Relaxed structures: InGa2BAs4

Films of InGa2BAs4 with (11-20) faces were cut to different thicknesses. Each has the bulk's composition, and bare surfaces. Indices refer to the conventional cell of the ordered crystal (R3m). The in-plane lattice was held at the bulk's, and all atoms relaxed.

The (11-20) surface of InGa2BAs4 (R3m), 3.9 Å film, relaxed in r2SCAN:
16
Lattice="13.2235 -0.0067 0 -1.1704 6.7228 0 0 0 14.9611" pbc="T T F"
As 7.157 4.601 6.094
As 0.629 1.613 6.227
As 3.058 6.587 6.177
As 10.061 3.091 6.901
In 5.548 6.416 7.06
Ga 2.871 1.621 7.195
B 8.881 4.78 7.163
Ga 12.436 3.196 7.38
Ga 11.851 6.557 7.581
B 9.466 1.418 7.798
Ga 2.286 4.983 7.766
In 6.133 3.054 7.901
As 9.476 6.452 8.06
As 0.043 4.975 8.734
As 3.643 3.225 8.784
As 7.742 1.24 8.867

The (11-20) surface of InGa2BAs4 (R3m), 3.9 Å film, relaxed in PBEsol:
16
Lattice="13.2027 0 0 -1.1652 6.6928 0 0 0 14.9611" pbc="T T F"
As 7.154 4.59 6.081
As 0.633 1.601 6.211
As 3.068 6.568 6.165
As 10.035 3.091 6.896
In 5.542 6.38 7.086
Ga 2.867 1.611 7.211
B 8.861 4.768 7.168
Ga 12.417 3.182 7.378
Ga 11.834 6.529 7.583
Ga 2.284 4.958 7.75
B 9.444 1.421 7.793
In 6.124 3.034 7.875
As 9.452 6.437 8.065
As 3.651 3.221 8.796
As 0.051 4.947 8.751
As 7.737 1.244 8.88

The (11-20) surface of InGa2BAs4 (R3m), 5.9 Å film, relaxed in r2SCAN:
24
Lattice="13.2235 -0.0067 0 -1.1704 6.7228 0 0 0 16.9222" pbc="T T F"
As 0.484 1.243 6.18
As 7.225 4.551 6.192
As 2.936 6.213 6.168
In 5.521 6.445 6.593
Ga 2.844 1.456 6.789
Ga 12.613 3.208 6.939
As 10.126 3.193 7.205
B 8.727 4.817 7.583
Ga 13.115 0.308 8.461
As 7.51 1.342 8.461
B 9.534 1.577 8.461
As 3.571 3.059 8.461
In 6.192 3.599 8.461
As 0.126 4.963 8.461
Ga 2.559 5.333 8.461
As 9.529 6.558 8.461
B 8.727 4.817 9.339
As 10.126 3.193 9.717
Ga 12.613 3.208 9.983
Ga 2.844 1.456 10.133
In 5.521 6.445 10.329
As 0.484 1.243 10.742
As 7.225 4.551 10.73
As 2.936 6.213 10.754

The (11-20) surface of InGa2BAs4 (R3m), 5.9 Å film, relaxed in PBEsol:
24
Lattice="13.2027 0 0 -1.1652 6.6928 0 0 0 16.9222" pbc="T T F"
As 0.481 1.215 6.174
As 7.233 4.528 6.194
As 2.936 6.166 6.159
In 5.511 6.408 6.614
Ga 2.837 1.432 6.81
Ga 12.597 3.191 6.958
As 10.098 3.193 7.199
B 8.723 4.814 7.578
Ga 13.094 0.338 8.461
As 7.49 1.355 8.461
B 9.509 1.591 8.461
As 3.569 3.052 8.461
In 6.18 3.614 8.461
As 0.136 4.957 8.461
Ga 2.572 5.334 8.461
As 9.51 6.546 8.461
B 8.723 4.814 9.344
As 10.098 3.193 9.723
Ga 12.597 3.191 9.965
Ga 2.837 1.432 10.112
In 5.511 6.408 10.308
As 0.481 1.215 10.748
As 7.233 4.528 10.728
As 2.936 6.166 10.763

The (11-20) surface of InGa2BAs4 (R3m), 7.8 Å film, relaxed in r2SCAN:
32
Lattice="13.2235 -0.0067 0 -1.1704 6.7228 0 0 0 18.8833" pbc="T T F"
As 7.317 4.652 5.987
As 0.413 1.223 6.186
As 2.952 6.275 6.158
In 5.559 6.503 6.647
As 9.959 2.99 6.839
Ga 2.754 1.437 6.853
Ga 12.388 3.094 7.07
B 8.952 4.84 7.18
In 6.236 3.489 8.136
Ga 13.106 0.094 8.325
Ga 2.464 5.231 8.337
As 3.632 3.072 8.42
As 7.589 1.337 8.541
As 0.033 4.775 8.545
As 9.48 6.325 8.534
B 9.616 1.749 8.572
As 0.618 1.414 10.338
As 10.065 2.964 10.35
As 7.004 4.699 10.343
B 9.03 5.111 10.311
Ga 3.05 1.87 10.546
As 3.047 6.433 10.463
Ga 12.52 3.455 10.558
In 6.821 0.128 10.747
B 9.537 1.478 11.703
Ga 11.803 6.455 11.813
Ga 2.169 4.798 12.03
As 9.374 6.352 12.045
In 6.145 3.141 12.236
As 3.537 2.913 12.725
As -0.172 4.585 12.697
As 7.903 1.291 12.896

The (11-20) surface of InGa2BAs4 (R3m), 7.8 Å film, relaxed in PBEsol:
32
Lattice="13.2027 0 0 -1.1652 6.6928 0 0 0 18.8833" pbc="T T F"
As 7.331 4.625 5.984
As 0.407 1.209 6.175
As 2.955 6.239 6.153
In 5.556 6.453 6.671
Ga 2.745 1.423 6.87
As 9.923 2.993 6.87
Ga 12.364 3.076 7.096
B 8.932 4.837 7.211
In 6.234 3.476 8.127
Ga 13.078 0.113 8.324
Ga 2.47 5.227 8.342
As 3.634 3.068 8.421
As 9.457 6.322 8.549
As 7.586 1.329 8.553
B 9.608 1.732 8.589
As 0.039 4.765 8.558
As 0.621 1.418 10.326
As 10.039 2.976 10.334
As 7.003 4.675 10.331
B 9.026 5.079 10.294
Ga 3.052 1.88 10.542
As 3.052 6.414 10.462
Ga 12.495 3.459 10.56
In 6.817 0.13 10.756
B 9.514 1.491 11.672
Ga 11.782 6.423 11.787
Ga 2.163 4.77 12.013
As 9.34 6.34 12.013
In 6.139 3.107 12.212
As 3.538 2.893 12.73
As -0.176 4.556 12.709
As 7.913 1.279 12.899

The (11-20) surface of InGa2BAs4 (R3m), 9.8 Å film, relaxed in r2SCAN:
40
Lattice="13.2235 -0.0067 0 -1.1704 6.7228 0 0 0 20.8444" pbc="T T F"
As 7.36 4.626 6.019
As 2.948 6.243 6.131
As 0.394 1.162 6.229
In 5.566 6.473 6.551
Ga 2.754 1.403 6.824
As 9.952 2.982 6.887
Ga 12.372 3.057 7.039
B 8.953 4.832 7.263
In 6.269 3.499 8.21
Ga 2.428 5.204 8.314
Ga 13.093 0.073 8.402
As 7.619 1.336 8.39
As 3.638 3.069 8.366
As 0.019 4.754 8.465
B 9.625 1.758 8.643
As 9.475 6.32 8.645
In 6.675 0.087 10.422
As 0.552 1.343 10.422
Ga 2.999 1.821 10.422
As 10.051 2.908 10.422
Ga 12.512 3.428 10.422
As 7 4.694 10.422
B 9.035 5.119 10.422
As 2.958 6.373 10.422
B 9.625 1.758 12.202
As 9.475 6.32 12.199
Ga 13.093 0.073 12.442
As 0.019 4.754 12.379
As 7.619 1.336 12.454
As 3.638 3.069 12.479
Ga 2.428 5.204 12.53
In 6.269 3.499 12.635
B 8.953 4.832 13.582
Ga 12.372 3.057 13.806
Ga 2.754 1.403 14.02
As 9.952 2.982 13.958
In 5.566 6.473 14.293
As 0.394 1.162 14.615
As 2.948 6.243 14.713
As 7.36 4.626 14.826

The (11-20) surface of InGa2BAs4 (R3m), 9.8 Å film, relaxed in PBEsol:
40
Lattice="13.2027 0 0 -1.1652 6.6928 0 0 0 20.8444" pbc="T T F"
As 7.38 4.589 6.021
As 2.95 6.209 6.125
As 0.393 1.148 6.225
In 5.562 6.412 6.57
Ga 2.753 1.394 6.845
As 9.91 2.984 6.922
Ga 12.342 3.036 7.064
B 8.933 4.83 7.301
In 6.278 3.488 8.216
Ga 2.426 5.197 8.313
Ga 13.066 0.094 8.405
As 7.617 1.32 8.391
As 3.646 3.071 8.368
As 0.019 4.741 8.47
B 9.616 1.739 8.663
As 9.452 6.318 8.665
In 6.653 0.087 10.422
As 0.552 1.348 10.422
Ga 3 1.832 10.422
As 10.021 2.908 10.422
Ga 12.479 3.428 10.422
As 7.006 4.679 10.422
B 9.035 5.099 10.422
As 2.949 6.351 10.422
B 9.616 1.739 12.181
As 9.452 6.318 12.18
Ga 13.066 0.094 12.44
As 0.019 4.741 12.375
As 7.617 1.32 12.453
As 3.646 3.071 12.476
Ga 2.426 5.197 12.532
In 6.278 3.488 12.629
B 8.933 4.83 13.544
Ga 12.342 3.036 13.781
As 9.91 2.984 13.923
Ga 2.753 1.394 14
In 5.562 6.412 14.275
As 0.393 1.148 14.619
As 2.95 6.209 14.719
As 7.38 4.589 14.823
